Relaxed structures: PtNi3GeSi3

Shear strain was applied to PtNi3GeSi3 between [010] and [100]. The strain is the decrease of the right angle between them, in hundredths of a radian. Indices refer to the conventional cell of the ordered crystal (Pm). Only the atoms relaxed in the strained cells.

PtNi3GeSi3 (Pm), relaxed in LDA (VASP):
{"group": "Pm", "cell": {"a": 5.236, "b": 3.414, "c": 5.696, "beta": 90.38}, "sites": [["Ge", "1b", 0.8041, 0.5, 0.4303], ["Ni", "1a", 0.5001, 0, 0.3106], ["Ni", "1b", 0.4838, 0.5, 0.698], ["Ni", "1b", 0.9991, 0.5, 0.8065], ["Pt", "1a", 0.0115, 0, 0.1794], ["Si", "1a", 0.1924, 0, 0.5964], ["Si", "1a", 0.6758, 0, 0.9028], ["Si", "1b", 0.3332, 0.5, 0.076]]}

PtNi3GeSi3 (Pm), +1.5% shear strain between [010] and [100], relaxed in LDA (VASP):
8
Lattice="0.0392 5.2347 0.0001 -3.415 -0.0256 0 0.0003 0.0374 5.6957" pbc="T T T"
Si 0.018 3.54 0.553
Ni -1.663 5.225 1.102
Ni -1.693 2.531 1.721
Si -3.405 0.996 2.298
Ge -1.671 4.218 3.245
Ni -3.393 2.618 3.927
Pt -3.414 0.065 4.674
Si -1.696 1.766 5.263

PtNi3GeSi3 (Pm), +3% shear strain between [010] and [100], relaxed in LDA (VASP):
8
Lattice="0.0785 5.2347 0.0001 -3.415 -0.0513 0 0.0006 0.0374 5.6957" pbc="T T T"
Si 0.035 3.538 0.552
Ni -1.617 5.214 1.102
Ni -1.678 2.519 1.721
Si -3.396 0.971 2.299
Ge -1.635 4.207 3.243
Ni -3.371 2.592 3.927
Pt -3.413 0.038 4.675
Si -1.685 1.754 5.264

PtNi3GeSi3 (Pm), +4.5% shear strain between [010] and [100], relaxed in LDA (VASP):
8
Lattice="0.1177 5.2347 0.0001 -3.415 -0.0769 0 0.0008 0.0374 5.6957" pbc="T T T"
Si 0.052 3.534 0.55
Ni -1.69 -0.031 1.102
Ni -1.664 2.506 1.723
Si -3.386 0.945 2.3
Ge -1.598 4.196 3.241
Ni -3.349 2.565 3.927
Pt -3.411 0.011 4.676
Si -1.673 1.742 5.265
